Relaxed structures: Li3ClI2

Biaxial strain was applied to Li3ClI2 in the (001) plane. Positive strain is tensile. Indices refer to the conventional cell of the ordered crystal (Imm2). The atoms and the rest of the lattice relaxed, so that the only stress is the imposed one.

Li3ClI2 (Imm2), relaxed in WC (SIESTA):
{"group": "Imm2", "cell": {"a": 4.304, "b": 13.024, "c": 5.96}, "sites": [["Cl", "2b", 0, 0.5, 0.6949], ["I", "4d", 0, 0.1628, 0.7046], ["Li", "2a", 0, 0, 0.0034], ["Li", "4d", 0, 0.3506, 0.9218]]}

Li3ClI2 (Imm2), -1.5% biaxial strain in the (001) plane, relaxed in r2SCAN (our DFT code):
{"group": "Imm2", "cell": {"a": 4.275, "b": 12.873, "c": 6.122}, "sites": [["Cl", "2b", 0, 0.5, 0.3026], ["I", "4d", 0, 0.1631, 0.2971], ["Li", "2a", 0, 0, 0.9997], ["Li", "4d", 0, 0.3506, 0.0763]]}

Li3ClI2 (Imm2), -1.5% biaxial strain in the (001) plane, relaxed in PBEsol (our DFT code):
{"group": "Imm2", "cell": {"a": 4.224, "b": 12.741, "c": 6.07}, "sites": [["Cl", "2b", 0, 0.5, 0.304], ["I", "4d", 0, 0.1633, 0.2964], ["Li", "2a", 0, 0, 0.9995], ["Li", "4d", 0, 0.3509, 0.0764]]}

Li3ClI2 (Imm2), -1.5% biaxial strain in the (001) plane, relaxed in WC (SIESTA):
{"group": "Imm2", "cell": {"a": 4.241, "b": 12.827, "c": 6.105}, "sites": [["Cl", "2b", 0, 0.5, 0.3048], ["I", "4d", 0, 0.1633, 0.2957], ["Li", "2a", 0, 0, 0.9994], ["Li", "4d", 0, 0.351, 0.0767]]}

Li3ClI2 (Imm2), -0.75% biaxial strain in the (001) plane, relaxed in r2SCAN (our DFT code):
{"group": "Imm2", "cell": {"a": 4.308, "b": 12.971, "c": 6.057}, "sites": [["Cl", "2b", 0, 0.5, 0.3026], ["I", "4d", 0, 0.1628, 0.2971], ["Li", "2a", 0, 0, 0.9986], ["Li", "4d", 0, 0.3505, 0.0768]]}

Li3ClI2 (Imm2), -0.75% biaxial strain in the (001) plane, relaxed in PBEsol (our DFT code):
{"group": "Imm2", "cell": {"a": 4.256, "b": 12.838, "c": 6.002}, "sites": [["Cl", "2b", 0, 0.5, 0.304], ["I", "4d", 0, 0.163, 0.2963], ["Li", "2a", 0, 0, 0.9983], ["Li", "4d", 0, 0.3507, 0.077]]}

Li3ClI2 (Imm2), -0.75% biaxial strain in the (001) plane, relaxed in WC (SIESTA):
{"group": "Imm2", "cell": {"a": 4.273, "b": 12.925, "c": 6.034}, "sites": [["Cl", "2b", 0, 0.5, 0.695], ["I", "4d", 0, 0.1631, 0.7044], ["Li", "2a", 0, 0, 0.0019], ["Li", "4d", 0, 0.3508, 0.9226]]}

Li3ClI2 (Imm2), +0.75% biaxial strain in the (001) plane, relaxed in r2SCAN (our DFT code):
{"group": "Imm2", "cell": {"a": 4.373, "b": 13.167, "c": 5.921}, "sites": [["Cl", "2b", 0, 0.5, 0.3026], ["I", "4d", 0, 0.1623, 0.297], ["Li", "2a", 0, 0, 0.9963], ["Li", "4d", 0, 0.3503, 0.0781]]}

Li3ClI2 (Imm2), +0.75% biaxial strain in the (001) plane, relaxed in PBEsol (our DFT code):
{"group": "Imm2", "cell": {"a": 4.32, "b": 13.032, "c": 5.859}, "sites": [["Cl", "2b", 0, 0.5, 0.3041], ["I", "4d", 0, 0.1625, 0.2961], ["Li", "2a", 0, 0, 0.9956], ["Li", "4d", 0, 0.3504, 0.0785]]}

Li3ClI2 (Imm2), +0.75% biaxial strain in the (001) plane, relaxed in WC (SIESTA):
{"group": "Imm2", "cell": {"a": 4.338, "b": 13.12, "c": 5.882}, "sites": [["Cl", "2b", 0, 0.5, 0.3053], ["I", "4d", 0, 0.1626, 0.2953], ["Li", "2a", 0, 0, 0.9949], ["Li", "4d", 0, 0.3504, 0.0791]]}

Li3ClI2 (Imm2), +1.5% biaxial strain in the (001) plane, relaxed in r2SCAN (our DFT code):
{"group": "Imm2", "cell": {"a": 4.405, "b": 13.265, "c": 5.849}, "sites": [["Cl", "2b", 0, 0.5, 0.3027], ["I", "4d", 0, 0.1621, 0.2969], ["Li", "2a", 0, 0, 0.9949], ["Li", "4d", 0, 0.3502, 0.0788]]}

Li3ClI2 (Imm2), +1.5% biaxial strain in the (001) plane, relaxed in PBEsol (our DFT code):
{"group": "Imm2", "cell": {"a": 4.352, "b": 13.129, "c": 5.784}, "sites": [["Cl", "2b", 0, 0.5, 0.3041], ["I", "4d", 0, 0.1623, 0.2961], ["Li", "2a", 0, 0, 0.994], ["Li", "4d", 0, 0.3502, 0.0794]]}

Li3ClI2 (Imm2), +1.5% biaxial strain in the (001) plane, relaxed in WC (SIESTA):
{"group": "Imm2", "cell": {"a": 4.37, "b": 13.218, "c": 5.802}, "sites": [["Cl", "2b", 0, 0.5, 0.3054], ["I", "4d", 0, 0.1623, 0.2952], ["Li", "2a", 0, 0, 0.9929], ["Li", "4d", 0, 0.3502, 0.0802]]}

Li3ClI2 (Imm2), +1.5% biaxial strain in the (001) plane, other dimensions held, relaxed in r2SCAN (our DFT code):
{"group": "Imm2", "cell": {"a": 4.405, "b": 13.265, "c": 5.99}, "sites": [["Cl", "2b", 0, 0.5, 0.3017], ["I", "4d", 0, 0.1625, 0.2973], ["Li", "2a", 0, 0, 0.9977], ["Li", "4d", 0, 0.3505, 0.0775]]}

Li3ClI2 (Imm2), +1.5% biaxial strain in the (001) plane, other dimensions held, relaxed in PBEsol (our DFT code):
{"group": "Imm2", "cell": {"a": 4.352, "b": 13.129, "c": 5.932}, "sites": [["Cl", "2b", 0, 0.5, 0.6969], ["I", "4d", 0, 0.1627, 0.7035], ["Li", "2a", 0, 0, 0.0029], ["Li", "4d", 0, 0.3505, 0.9221]]}

Li3ClI2 (Imm2), +1.5% biaxial strain in the (001) plane, other dimensions held, relaxed in WC (SIESTA):
{"group": "Imm2", "cell": {"a": 4.37, "b": 13.218, "c": 5.958}, "sites": [["Cl", "2b", 0, 0.5, 0.3042], ["I", "4d", 0, 0.1627, 0.2957], ["Li", "2a", 0, 0, 0.9963], ["Li", "4d", 0, 0.3505, 0.0785]]}
